Mg7Se6Te (R3m)

Mg7Se6Te was modelled from Cd7Se6Te (R3m; itself made from CdSe by substitution) by replacing Cd by Zn, then replacing Zn by Mg.

How was it computed?
Structure relaxed by r2SCAN in the program VASP. Also run on that structure: the hybrid HSE06 (VASP). Relaxed separately: PBEsol (VASP).

Computing times, on virtual CPUs of a shared AMD EPYC server
Method | k-points | One run
r2SCAN (VASP) | 7×7×7 | 4.6 min on 12 CPUs
PBEsol (VASP) | 7×7×7 | 4.6 min on 2 CPUs
mBEEF (VASP) | 7×7×7 | 9.6 min on 4 CPUs
HSE06 (VASP) | 4×4×4 | 12 min on 16 CPUs
One run is the wall time to compute the 14-atom cell from scratch, at fixed geometry with those k-points, plus any analysis of its bands, orbitals and charges, which differs between methods.

Spin-orbit coupling is left out of the properties listed below, though the crystal holds Te.

Where are the atoms?
data_Mg7Se6Te
_symmetry_space_group_name_H-M 'R3m'
_symmetry_Int_Tables_number 160
_cell_length_a 4.25
_cell_length_b 4.25
_cell_length_c 72.976
_cell_angle_alpha 90
_cell_angle_beta 90
_cell_angle_gamma 120
loop_
_atom_site_label
_atom_site_fract_x
_atom_site_fract_y
_atom_site_fract_z
Se1 0 0 0.6759
Se2 0 0 0.1097
Se3 0 0 0.8229
Se4 0 0 0.5361
Se5 0 0 0.2494
Se6 0 0 0.9626
Mg1 0 0 0.9979
Mg2 0 0 0.7111
Mg3 0 0 0.4318
Mg4 0 0 0.1449
Mg5 0 0 0.8581
Mg6 0 0 0.5714
Mg7 0 0 0.2846
Te1 0 0 0.3936

What does the calculation predict?
Method | Band gap (eV) | Formation energy (eV/atom) | Volume per atom (Å³) | Harmonic-mean electron mass (m_e)
r2SCAN | 2.10 | −1.398 | 27.17 | 0.216
HSE06 | 2.34 | n/a | n/a | n/a
PBEsol | 1.37 | −1.148 | 27.10 | 0.185

In r2SCAN the gap is direct; the valence edge is mainly Te p; the conduction edge is mainly Se s and Mg s.

What is known of its stability?
At 0 K, the machine-learned potential SevenNet-l3i5 finds no imaginary vibration in a supercell of 56 atoms.